Computed properties of CaVF5 (Immm)

CaVF5 was built from CaCrF5 (Immm) by replacing Cr by V.

How was it computed?
VASP relaxed the cell in r2SCAN, with PBE PAW potentials (F, Ca_sv, V_sv), a 520 eV cutoff, Gaussian smearing of 0.1 eV. That geometry also served for the hybrid HSE06 (VASP). A copy was also relaxed with PBEsol (Quantum ESPRESSO).

Computing times, on virtual CPUs of a shared Intel Xeon server
Method | k-points | One run
r2SCAN (VASP) | 6×6×5 | not given
PBEsol (Quantum ESPRESSO) | 6×6×5 | 3.3 min on 16 CPUs
HSE06 (VASP) | 4×4×3 | not given
PBEsol+DMFT (w2dynamics) | 10×10×10 | not given
One run is the wall time to compute the 14-atom cell from scratch, at fixed geometry with those k-points, plus any analysis of its bands, orbitals and charges, which differs between methods. DMFT's k-points and times are for primitive cells, which can have fewer atoms, and one run covers its bands and all the iterations of its loop.

Bulk CaVF5 was computed with one antiparallel order, which can lower its symmetry. At its relaxed geometry under PBEsol, the parallel order ends about 70 meV per magnetic atom lower, so the moment, gap and stability given are not the ground state's. That test may not hold for r2SCAN, which finds much larger moments. A review of the runs doubts the band gap from r2SCAN (VASP), as the run may have ended in a false, metastable or unconverged electronic or spin state.

Where are the atoms?
data_CaVF5
_symmetry_space_group_name_H-M 'Immm'
_symmetry_Int_Tables_number 71
_cell_length_a 3.877
_cell_length_b 6.57
_cell_length_c 8.203
_cell_angle_alpha 90
_cell_angle_beta 90
_cell_angle_gamma 90
loop_
_atom_site_label
_atom_site_fract_x
_atom_site_fract_y
_atom_site_fract_z
F1 0 0.5 0
F2 0.5 0.2008 0
F3 0 0 0.2694
Ca1 0 0 0
V1 0 0 0.5

Ca has 6 F at 2.21 to 2.35 Å; V has 6 F at 1.89 to 1.97 Å.

What does the calculation predict?
Method | Band gap (eV) | Formation energy (eV/atom) | Volume per atom (Å³)
r2SCAN | 0.00 | −3.642 | 14.92
HSE06 | 3.53 | n/a | n/a
PBEsol | 0.00 | −3.295 | 14.68

It has no band gap in r2SCAN. Dynamical mean-field theory (PBEsol+DMFT in w2dynamics; U = 5.8 eV and J = 0.64 eV on V d; a static U of 12 eV on F p) describes the paramagnet at 600 K. Such results depend on U and J, and a gap is typically 0.6 eV off. The paramagnet is an insulator, whose states are 92% V d just below the gap and 95% just above. It has a gap of about 1.5 eV and unscreened d moments of up to 2.0 μB.

What is known of its stability?
At 0 K, the machine-learned potential SevenNet-0 finds no imaginary vibration in a supercell of 56 atoms.